Relaxed structures: Fe4GaAl3

In Fe4GaAl3, one Fe atom in 16 (next to 8 Al) was replaced by Co, Ru or Os. All runs used one cell of 32 atoms, in which the atoms and the lattice relaxed.

Co substituting for Fe (next to 8 Al) in Fe4GaAl3 (Pmmm), 1 in 16, spin-polarized, relaxed in PBEsol:
{"group": "Fmmm", "cell": {"a": 8.036, "b": 11.41, "c": 16.082}, "sites": [["Al", "16m", 0, 0.1249, 0.3771], ["Al", "16m", 0, 0.1251, 0.1229], ["Al", "16o", 0.2499, 0.125, 0], ["Co", "4b", 0, 0, 0.5], ["Fe", "4a", 0, 0, 0], ["Fe", "8c", 0, 0.25, 0.25], ["Fe", "8h", 0, 0.25, 0.5], ["Fe", "8i", 0, 0, 0.2501], ["Fe", "16j", 0.25, 0.25, 0.1267], ["Fe", "16n", 0.2494, 0, 0.1269], ["Ga", "16k", 0.25, 0.1249, 0.25]]}

Ru substituting for Fe (next to 8 Al) in Fe4GaAl3 (Pmmm), 1 in 16, spin-polarized, relaxed in PBEsol:
{"group": "Fmmm", "cell": {"a": 8.063, "b": 11.478, "c": 16.139}, "sites": [["Al", "16m", 0, 0.126, 0.1227], ["Al", "16m", 0, 0.1266, 0.3749], ["Al", "16o", 0.2469, 0.1268, 0], ["Fe", "4a", 0, 0, 0], ["Fe", "8c", 0, 0.25, 0.25], ["Fe", "8h", 0, 0.2494, 0], ["Fe", "8i", 0, 0, 0.2484], ["Fe", "16j", 0.25, 0.25, 0.127], ["Fe", "16n", 0.2474, 0, 0.128], ["Ga", "16k", 0.25, 0.1258, 0.25], ["Ru", "4b", 0, 0, 0.5]]}

Ru substituting for Fe (next to 8 Al) in Fe4GaAl3 (Pmmm), 1 in 16, spin-polarized, relaxed in r2SCAN (doubtful):
{"group": "Fmmm", "cell": {"a": 8.117, "b": 12.227, "c": 16.149}, "sites": [["Al", "16m", 0, 0.1316, 0.3763], ["Al", "16m", 0, 0.1388, 0.1216], ["Al", "16o", 0.2481, 0.1348, 0.5], ["Fe", "4a", 0, 0, 0], ["Fe", "8c", 0, 0.25, 0.25], ["Fe", "8h", 0, 0.2497, 0], ["Fe", "8i", 0, 0, 0.2419], ["Fe", "16j", 0.25, 0.25, 0.1263], ["Fe", "16n", 0.2407, 0, 0.1281], ["Ga", "16k", 0.25, 0.134, 0.25], ["Ru", "4b", 0, 0, 0.5]]}

Os substituting for Fe (next to 8 Al) in Fe4GaAl3 (Pmmm), 1 in 16, spin-polarized, relaxed in PBEsol:
{"group": "Fmmm", "cell": {"a": 8.07, "b": 11.491, "c": 16.155}, "sites": [["Al", "16m", 0, 0.1259, 0.1226], ["Al", "16m", 0, 0.1271, 0.3742], ["Al", "16o", 0.2457, 0.1277, 0], ["Fe", "4a", 0, 0, 0], ["Fe", "8c", 0, 0.25, 0.25], ["Fe", "8h", 0, 0.2498, 0.5], ["Fe", "8i", 0, 0, 0.2481], ["Fe", "16j", 0.25, 0.25, 0.1275], ["Fe", "16n", 0.2481, 0, 0.1274], ["Ga", "16k", 0.25, 0.1252, 0.25], ["Os", "4b", 0, 0, 0.5]]}
